Relaxed structures: KMgF3

One point defect at a time was put into KMgF3: F vacancy; K vacancy; Mg vacancy. The perfect cell has 40 atoms. Its lattice was held, and the atoms relaxed.

A neutral Mg vacancy in KMgF3 (Pm-3m), 40-atom cell, spin-polarized, relaxed in PBEsol (VASP):
{"group": "Pm-3m", "cell": {"a": 7.969}, "sites": [["F", "6e", 0, 0, 0.2605], ["F", "6f", 0.2492, 0.5, 0.5], ["F", "12h", 0, 0.2507, 0.5], ["K", "8g", 0.2414, 0.2414, 0.2414], ["Mg", "1b", 0.5, 0.5, 0.5], ["Mg", "3c", 0, 0.5, 0.5], ["Mg", "3d", 0, 0, 0.5]]}
